Relaxed structures: NbMnN

Biaxial strain was applied to NbMnN in the (001) plane. Positive strain is tensile. The atoms and the rest of the lattice relaxed, so that the only stress is the imposed one.

NbMnN (I41md), spin-polarized, relaxed in PBEsol (VASP):
{"group": "I4_1md", "cell": {"a": 4.136, "c": 7.963}, "sites": [["Mn", "4a", 0, 0, 0.2465], ["N", "4a", 0, 0, 0.4927], ["Nb", "4a", 0, 0, 0.7607]]}

NbMnN (I41md), -1% biaxial strain in the (001) plane, spin-polarized, relaxed in PBEsol (VASP):
{"group": "Imm2", "cell": {"a": 4.095, "b": 4.095, "c": 8.062}, "sites": [["Mn", "2a", 0, 0, 0.4977], ["Mn", "2b", 0, 0.5, 0.2479], ["N", "2a", 0, 0, 0.743], ["N", "2b", 0, 0.5, 0.493], ["Nb", "2a", 0, 0, 0.0092], ["Nb", "2b", 0, 0.5, 0.7592]]}

NbMnN (I41md), +1% biaxial strain in the (001) plane, spin-polarized, relaxed in PBEsol (VASP):
{"group": "I4_1md", "cell": {"a": 4.177, "c": 7.86}, "sites": [["Mn", "4a", 0, 0, 0.2449], ["N", "4a", 0, 0, 0.4926], ["Nb", "4a", 0, 0, 0.7625]]}

NbMnN (I41md), +2% biaxial strain in the (001) plane, spin-polarized, relaxed in PBEsol (VASP):
{"group": "I4_1md", "cell": {"a": 4.219, "c": 7.758}, "sites": [["Mn", "4a", 0, 0, 0.2431], ["N", "4a", 0, 0, 0.4925], ["Nb", "4a", 0, 0, 0.7645]]}

NbMnN (I41md), +2% biaxial strain in the (001) plane, other dimensions held, spin-polarized, relaxed in PBEsol (VASP):
{"group": "I4_1md", "cell": {"a": 4.219, "c": 7.963}, "sites": [["Mn", "4a", 0, 0, 0.2474], ["N", "4a", 0, 0, 0.4929], ["Nb", "4a", 0, 0, 0.7596]]}
